Relaxed structures: GaAlNP

One point defect at a time was put into GaAlNP: Ga vacancy; N-on-Ga antisite; Al-on-Ga antisite. The perfect cell has 36 atoms. Its lattice was held, and the atoms relaxed.

A neutral Ga vacancy in GaAlNP (P3m1), 36-atom cell, relaxed in PBE (VASP):
{"group": "R3m", "cell": {"a": 10.633, "c": 17.571}, "sites": [["Al", "9b", 0.1046, 0.5523, 0.3708], ["Al", "9b", 0.1048, 0.2096, 0.3722], ["Al", "9b", 0.1109, 0.2218, 0.0372], ["Ga", "3a", 0, 0, 0.2341], ["Ga", "3a", 0, 0, 0.8981], ["Ga", "18c", 0.0072, 0.3371, 0.5675], ["N", "9b", 0.0627, 0.5313, 0.2708], ["N", "9b", 0.1105, 0.5553, 0.5972], ["N", "9b", 0.1106, 0.2212, 0.2655], ["P", "3a", 0, 0, 0.0984], ["P", "3a", 0, 0, 0.447], ["P", "3a", 0, 0, 0.7614], ["P", "18c", 0.0042, 0.3369, 0.0997]]}

A neutral N-on-Ga antisite in GaAlNP (P3m1), 36-atom cell, relaxed in PBE (VASP):
{"group": "R3m", "cell": {"a": 10.633, "c": 17.571}, "sites": [["Al", "9b", 0.0966, 0.5483, 0.0385], ["Al", "9b", 0.1061, 0.553, 0.3731], ["Al", "9b", 0.1092, 0.2184, 0.0377], ["Ga", "3a", 0, 0, 0.2342], ["Ga", "3a", 0, 0, 0.8964], ["Ga", "18c", 0.0101, 0.3408, 0.5677], ["N", "3a", 0, 0, 0.539], ["N", "9b", 0.0553, 0.5277, 0.2735], ["N", "9b", 0.1095, 0.2189, 0.2669], ["N", "9b", 0.111, 0.2221, 0.9307], ["P", "3a", 0, 0, 0.0989], ["P", "3a", 0, 0, 0.4506], ["P", "3a", 0, 0, 0.7604], ["P", "18c", 0.0057, 0.3335, 0.1005]]}

A neutral Al-on-Ga antisite in GaAlNP (P3m1), 36-atom cell, relaxed in PBE (VASP):
{"group": "R3m", "cell": {"a": 10.633, "c": 17.571}, "sites": [["Al", "3a", 0, 0, 0.5702], ["Al", "9b", 0.11, 0.22, 0.3747], ["Al", "9b", 0.1108, 0.2215, 0.7074], ["Al", "9b", 0.1108, 0.5554, 0.7077], ["Ga", "3a", 0, 0, 0.2324], ["Ga", "3a", 0, 0, 0.8998], ["Ga", "18c", 0.0015, 0.3338, 0.2326], ["N", "9b", 0.1071, 0.2143, 0.5993], ["N", "9b", 0.1108, 0.5554, 0.5997], ["N", "9b", 0.1109, 0.2218, 0.2665], ["P", "3a", 0, 0, 0.098], ["P", "3a", 0, 0, 0.4342], ["P", "3a", 0, 0, 0.7655], ["P", "18c", 0.0005, 0.3335, 0.4313]]}
